Relaxed structures: InGa2Al3N6

Biaxial strain was applied to InGa2Al3N6 in the (10-10) plane. Positive strain is tensile. Indices refer to the conventional cell of the ordered crystal (P3m1). The atoms and the rest of the lattice relaxed, so that the only stress is the imposed one.

InGa2Al3N6 (P3m1), relaxed in PBE:
{"group": "P3m1", "cell": {"a": 3.224, "c": 15.816}, "sites": [["Al", "1b", "1/3", "2/3", 0.3224], ["Al", "1b", "1/3", "2/3", 0.6762], ["Al", "1b", "1/3", "2/3", 0.9992], ["Ga", "1a", 0, 0, 0.1602], ["Ga", "1a", 0, 0, 0.837], ["In", "1a", 0, 0, 0.4978], ["N", "1a", 0, 0, 0.0353], ["N", "1a", 0, 0, 0.3581], ["N", "1a", 0, 0, 0.7121], ["N", "1b", "1/3", "2/3", 0.202], ["N", "1b", "1/3", "2/3", 0.5571], ["N", "1b", "1/3", "2/3", 0.8789]]}

InGa2Al3N6 (P3m1), -0.8% biaxial strain in the (10-10) plane, relaxed in PBE:
{"group": "Cm", "cell": {"a": 5.613, "b": 3.198, "c": 15.689, "beta": 90.02}, "sites": [["Al", "2a", 0.333, 0, 0.6775], ["Al", "2a", 0.3331, 0, 0.0006], ["Al", "2a", 0.3332, 0, 0.3236], ["Ga", "2a", 0.0002, 0, 0.8396], ["Ga", "2a", 0.0004, 0, 0.1628], ["In", "2a", 0.001, 0, 0.5021], ["N", "2a", 0.001, 0, 0.6421], ["N", "2a", 0.0011, 0, 0.9649], ["N", "2a", 0.0012, 0, 0.288], ["N", "2a", 0.3318, 0, 0.443], ["N", "2a", 0.3319, 0, 0.7982], ["N", "2a", 0.332, 0, 0.1213]]}

InGa2Al3N6 (P3m1), -0.8% biaxial strain in the (10-10) plane, relaxed in r2SCAN:
{"group": "Cm", "cell": {"a": 5.563, "b": 3.169, "c": 15.549, "beta": 90.02}, "sites": [["Al", "2a", 0.3329, 0, 0.6778], ["Al", "2a", 0.333, 0, 0.0006], ["Al", "2a", 0.3332, 0, 0.3234], ["Ga", "2a", 0.0003, 0, 0.8397], ["Ga", "2a", 0.0004, 0, 0.1626], ["In", "2a", 0.001, 0, 0.5021], ["N", "2a", 0.0009, 0, 0.6421], ["N", "2a", 0.0011, 0, 0.9647], ["N", "2a", 0.0012, 0, 0.2877], ["N", "2a", 0.3319, 0, 0.4429], ["N", "2a", 0.3319, 0, 0.7986], ["N", "2a", 0.3321, 0, 0.1214]]}

InGa2Al3N6 (P3m1), -1.6% biaxial strain in the (10-10) plane, relaxed in PBE:
{"group": "Cm", "cell": {"a": 5.643, "b": 3.172, "c": 15.563, "beta": 90.04}, "sites": [["Al", "2a", 0.3326, 0, 0.6773], ["Al", "2a", 0.3328, 0, 0.0004], ["Al", "2a", 0.3332, 0, 0.3233], ["Ga", "2a", 0.0005, 0, 0.8394], ["Ga", "2a", 0.0008, 0, 0.1625], ["In", "2a", 0.002, 0, 0.502], ["N", "2a", 0.0019, 0, 0.6423], ["N", "2a", 0.0022, 0, 0.9651], ["N", "2a", 0.0025, 0, 0.2882], ["N", "2a", 0.3304, 0, 0.4431], ["N", "2a", 0.3304, 0, 0.7985], ["N", "2a", 0.3307, 0, 0.1215]]}

InGa2Al3N6 (P3m1), -1.6% biaxial strain in the (10-10) plane, relaxed in r2SCAN:
{"group": "Cm", "cell": {"a": 5.593, "b": 3.144, "c": 15.423, "beta": 90.04}, "sites": [["Al", "2a", 0.3324, 0, 0.6776], ["Al", "2a", 0.3327, 0, 0.0004], ["Al", "2a", 0.3331, 0, 0.3231], ["Ga", "2a", 0.0005, 0, 0.8395], ["Ga", "2a", 0.0009, 0, 0.1624], ["In", "2a", 0.0022, 0, 0.502], ["N", "2a", 0.0018, 0, 0.6423], ["N", "2a", 0.0022, 0, 0.965], ["N", "2a", 0.0025, 0, 0.2879], ["N", "2a", 0.3304, 0, 0.7988], ["N", "2a", 0.3304, 0, 0.443], ["N", "2a", 0.3308, 0, 0.1216]]}

InGa2Al3N6 (P3m1), -2.4% biaxial strain in the (10-10) plane, relaxed in PBE:
{"group": "Cm", "cell": {"a": 5.674, "b": 3.146, "c": 15.436, "beta": 90.07}, "sites": [["Al", "2a", 0.3321, 0, 0.6772], ["Al", "2a", 0.3325, 0, 0.0002], ["Al", "2a", 0.3331, 0, 0.3229], ["Ga", "2a", 0.0008, 0, 0.8392], ["Ga", "2a", 0.0013, 0, 0.1623], ["In", "2a", 0.0031, 0, 0.5018], ["N", "2a", 0.0028, 0, 0.6426], ["N", "2a", 0.0033, 0, 0.9654], ["N", "2a", 0.0039, 0, 0.2884], ["N", "2a", 0.3289, 0, 0.7988], ["N", "2a", 0.3289, 0, 0.4432], ["N", "2a", 0.3294, 0, 0.1217]]}

InGa2Al3N6 (P3m1), -2.4% biaxial strain in the (10-10) plane, relaxed in r2SCAN:
{"group": "Cm", "cell": {"a": 5.625, "b": 3.118, "c": 15.298, "beta": 90.07}, "sites": [["Al", "2a", 0.3319, 0, 0.6775], ["Al", "2a", 0.3323, 0, 0.0002], ["Al", "2a", 0.333, 0, 0.3227], ["Ga", "2a", 0.0008, 0, 0.8393], ["Ga", "2a", 0.0014, 0, 0.1621], ["In", "2a", 0.0033, 0, 0.5018], ["N", "2a", 0.0027, 0, 0.6426], ["N", "2a", 0.0032, 0, 0.9652], ["N", "2a", 0.0039, 0, 0.2881], ["N", "2a", 0.3289, 0, 0.7991], ["N", "2a", 0.3291, 0, 0.4431], ["N", "2a", 0.3295, 0, 0.1218]]}

InGa2Al3N6 (P3m1), -2.4% biaxial strain in the (10-10) plane, other dimensions held, relaxed in PBE:
{"group": "Cm", "cell": {"a": 5.584, "b": 3.146, "c": 15.436, "beta": 90.0}, "sites": [["Al", "2a", 0.3326, 0, 0.6774], ["Al", "2a", 0.3328, 0, 0.0003], ["Al", "2a", 0.3331, 0, 0.323], ["Ga", "2a", 0.0005, 0, 0.8395], ["Ga", "2a", 0.0008, 0, 0.1625], ["In", "2a", 0.0017, 0, 0.5024], ["N", "2a", 0.002, 0, 0.6425], ["N", "2a", 0.0022, 0, 0.9652], ["N", "2a", 0.0025, 0, 0.2881], ["N", "2a", 0.3305, 0, 0.4429], ["N", "2a", 0.3306, 0, 0.7986], ["N", "2a", 0.3309, 0, 0.1214]]}
